Relaxed structures: SnPb2SeTe2

A uniaxial stress strained SnPb2SeTe2 along [11-20]. Positive strain is tensile. Indices refer to the conventional cell of the ordered crystal (P-3m1). The atoms and the rest of the lattice relaxed, so that the only stress is the imposed one.

SnPb2SeTe2 (P-3m1), -1.2% uniaxial strain along [11-20], relaxed in r2SCAN (VASP):
{"group": "C2/m", "cell": {"a": 7.815, "b": 4.446, "c": 11.065, "beta": 90.36}, "sites": [["Pb", "4i", 0.1661, 0.5, 0.8445], ["Se", "2a", 0, 0, 0], ["Sn", "2c", 0, 0, 0.5], ["Te", "4i", 0.1667, 0.5, 0.3335]]}

SnPb2SeTe2 (P-3m1), -1.2% uniaxial strain along [11-20], relaxed in PBEsol (VASP):
{"group": "C2/m", "cell": {"a": 7.713, "b": 4.388, "c": 10.92, "beta": 90.39}, "sites": [["Pb", "4i", 0.1663, 0.5, 0.8448], ["Se", "2a", 0, 0, 0], ["Sn", "2c", 0, 0, 0.5], ["Te", "4i", 0.1667, 0.5, 0.3333]]}

SnPb2SeTe2 (P-3m1), +1.2% uniaxial strain along [11-20], relaxed in r2SCAN (VASP):
{"group": "C2/m", "cell": {"a": 7.774, "b": 4.554, "c": 10.961, "beta": 90.35}, "sites": [["Pb", "4i", 0.1672, 0.5, 0.1553], ["Se", "2a", 0, 0, 0], ["Sn", "2c", 0, 0, 0.5], ["Te", "4i", 0.1666, 0.5, 0.6667]]}

SnPb2SeTe2 (P-3m1), +1.2% uniaxial strain along [11-20], relaxed in PBEsol (VASP):
{"group": "C2/m", "cell": {"a": 7.671, "b": 4.495, "c": 10.814, "beta": 90.38}, "sites": [["Pb", "4i", 0.167, 0.5, 0.155], ["Se", "2a", 0, 0, 0], ["Sn", "2c", 0, 0, 0.5], ["Te", "4i", 0.1666, 0.5, 0.6668]]}

SnPb2SeTe2 (P-3m1), +2.4% uniaxial strain along [11-20], relaxed in r2SCAN (VASP):
{"group": "C2/m", "cell": {"a": 7.755, "b": 4.608, "c": 10.912, "beta": 90.69}, "sites": [["Pb", "4i", 0.1678, 0.5, 0.1552], ["Se", "2a", 0, 0, 0], ["Sn", "2c", 0, 0, 0.5], ["Te", "4i", 0.1665, 0.5, 0.6668]]}

SnPb2SeTe2 (P-3m1), +2.4% uniaxial strain along [11-20], relaxed in PBEsol (VASP):
{"group": "C2/m", "cell": {"a": 7.652, "b": 4.548, "c": 10.76, "beta": 90.75}, "sites": [["Pb", "4i", 0.1674, 0.5, 0.1549], ["Se", "2a", 0, 0, 0], ["Sn", "2c", 0, 0, 0.5], ["Te", "4i", 0.1666, 0.5, 0.6669]]}

SnPb2SeTe2 (P-3m1), +2.4% uniaxial strain along [11-20], other dimensions held, relaxed in r2SCAN (VASP):
{"group": "C2/m", "cell": {"a": 7.795, "b": 4.608, "c": 11.013, "beta": 90.0}, "sites": [["Pb", "4i", 0.1681, 0.5, 0.8446], ["Se", "2a", 0, 0, 0], ["Sn", "2c", 0, 0, 0.5], ["Te", "4i", 0.1663, 0.5, 0.3332]]}

SnPb2SeTe2 (P-3m1), +2.4% uniaxial strain along [11-20], other dimensions held, relaxed in PBEsol (VASP):
{"group": "C2/m", "cell": {"a": 7.692, "b": 4.548, "c": 10.865, "beta": 90.0}, "sites": [["Pb", "4i", 0.1676, 0.5, 0.845], ["Se", "2a", 0, 0, 0], ["Sn", "2c", 0, 0, 0.5], ["Te", "4i", 0.1663, 0.5, 0.3332]]}
